Relaxed structures: MgPb2S2Se

One point defect at a time was put into MgPb2S2Se: Mg vacancy; Pb vacancy. The perfect cell has 30 atoms. Its lattice was held, and the atoms relaxed.

MgPb2S2Se (C2/m), relaxed in LDA (CP2K):
{"group": "C2/m", "cell": {"a": 6.983, "b": 12.114, "c": 3.995, "beta": 124.88}, "sites": [["Mg", "2a", 0, 0, 0], ["Pb", "4g", 0, 0.3262, 0], ["S", "4h", 0, 0.1442, 0.5], ["Se", "2d", 0, 0.5, 0.5]]}

A neutral Mg vacancy in MgPb2S2Se (C2/m), 30-atom cell, relaxed in PBE (VASP):
{"group": "C2/m", "cell": {"a": 13.552, "b": 12.505, "c": 10.052, "beta": 118.4}, "sites": [["Mg", "4i", 0.0979, 0.5, 0.3977], ["Mg", "4i", 0.2038, 0, 0.7987], ["Pb", "4g", 0, 0.3222, 0], ["Pb", "8j", 0.0971, 0.1732, 0.3962], ["Pb", "8j", 0.2047, 0.3264, 0.8016], ["S", "4h", 0, 0.3577, 0.5], ["S", "8j", 0.1125, 0.1545, 0.8858], ["S", "8j", 0.1984, 0.3567, 0.2988], ["Se", "2c", 0, 0, 0.5], ["Se", "4i", 0.098, 0.5, 0.8997], ["Se", "4i", 0.2123, 0, 0.3314]]}

A neutral Mg vacancy in MgPb2S2Se (C2/m), 30-atom cell, relaxed in LDA (CP2K):
{"group": "C2/m", "cell": {"a": 13.284, "b": 12.114, "c": 9.829, "beta": 118.81}, "sites": [["Mg", "4i", 0.1001, 0.5, 0.4023], ["Mg", "4i", 0.2033, 0, 0.7995], ["Pb", "4g", 0, 0.3215, 0], ["Pb", "8j", 0.098, 0.1719, 0.3963], ["Pb", "8j", 0.2023, 0.3274, 0.8009], ["S", "4h", 0, 0.3538, 0.5], ["S", "8j", 0.1108, 0.1581, 0.8894], ["S", "8j", 0.1994, 0.3524, 0.3], ["Se", "2c", 0, 0, 0.5], ["Se", "4i", 0.0995, 0.5, 0.9022], ["Se", "4i", 0.2065, 0, 0.321]]}

A neutral Pb vacancy in MgPb2S2Se (C2/m), 30-atom cell, relaxed in PBE (VASP):
29
Lattice="2.9406 6.1047 6.2525 2.9406 6.1047 -6.2525 -5.8914 8.1445 0" pbc="T T T"
Se -0.005 10.164 -6.234
S 2.962 8.097 -4.468
S -2.95 12.214 -4.504
Pb -0.004 8.142 -4.106
Pb 0.058 12.167 -4.126
Pb -3.041 10.187 -2.151
Pb 2.908 10.251 -2.194
Pb -2.859 14.241 -2.151
S -0.046 6.039 -1.824
S 0.038 10.244 -1.824
S -0.092 14.309 -1.71
Mg 0.004 4.02 -0.022
Mg -0.004 8.142 0.046
Se 2.743 8.122 -0.005
Se -2.751 8.161 -0.005
Se -2.95 12.214 0.03
Se 2.937 12.224 0.018
Mg 5.719 12.226 0.007
Mg -0.012 12.263 -0.022
Mg 0.154 16.266 0.007
S -0.004 5.952 1.686
S -0.004 10.331 1.686
S -0.029 14.291 1.785
Pb 2.875 10.221 2.126
Pb 2.841 6.163 2.25
Pb -2.849 10.12 2.25
Pb 0.025 12.137 4.058
S 3.024 8.079 4.543
S -2.95 12.214 4.523
